TaNb3S8 (R-3m)

TaNb3S8 was derived from TaS2 (R-3m) by replacing 75% of the Ta by Nb in an ordered pattern.

Method
The geometry is from r2SCAN+D3(BJ) (our DFT code, 500 eV cutoff) under symmetry constraints. Single-point runs followed with the hybrid HSE06+D3(BJ) (our DFT code). Values from rVV10 (our DFT code) follow a separate relaxation.

Computing times, on virtual CPUs of a shared AMD EPYC server
Method | k-points | One run
r2SCAN+D3(BJ) (our DFT code) | 6×6×6 | 43 s on 1 CPU
r2SCAN+D3(BJ) (VASP) | 6×6×6 | not given
rVV10 (our DFT code) | 6×6×6 | 30 s on 1 CPU
mBEEF (VASP) | 6×6×6 | not given
r2SCAN (our DFT code) | 6×6×6 | 34 s on 1 CPU
HSE06+D3(BJ) (our DFT code) | 6×6×6 | 47 s on 8 CPUs
One run is the wall time to compute the 12-atom cell from scratch, at fixed geometry with those k-points, plus any analysis of its bands, orbitals and charges, which differs between methods.

The formation energy's elemental references include the S8 molecule. HSE06+D3(BJ) tends to make a metal's bands too wide and its moments too large, so a GGA is often nearer to measurement. The density of states is a broadened average over interpolated bands, and can be 20% or more from the value at the Fermi level itself.

Structure
{"space_group": "R-3m (No. 166, hexagonal axes)", "abc_angstrom": [6.74, 6.74, 18.135], "angles": [90, 90, 120], "sites": [["S", "18h", 0.1678, 0.3356, 0.0828], ["S", "6c", 0, 0, 0.2508], ["Nb", "9d", 0, 0.5, 0.5], ["Ta", "3b", 0, 0, 0.5]]}

Properties
Property | r2SCAN+D3(BJ) | HSE06+D3(BJ) | rVV10
Formation energy (eV/atom) | −1.252 | n/a | −1.137
Volume per atom (Å³) | 19.82 | n/a | 20.41
Bulk modulus (GPa) | n/a | n/a | 46
Density of states within 0.4 eV of E_F (states/eV per atom) | 0.50 | 0.43 | 0.54
Shear modulus (GPa) | n/a | n/a | 20

It has no band gap in r2SCAN+D3(BJ). It has none in HSE06+D3(BJ) either.

Stability
At 0 K, rVV10 finds no imaginary vibration at the zone centre.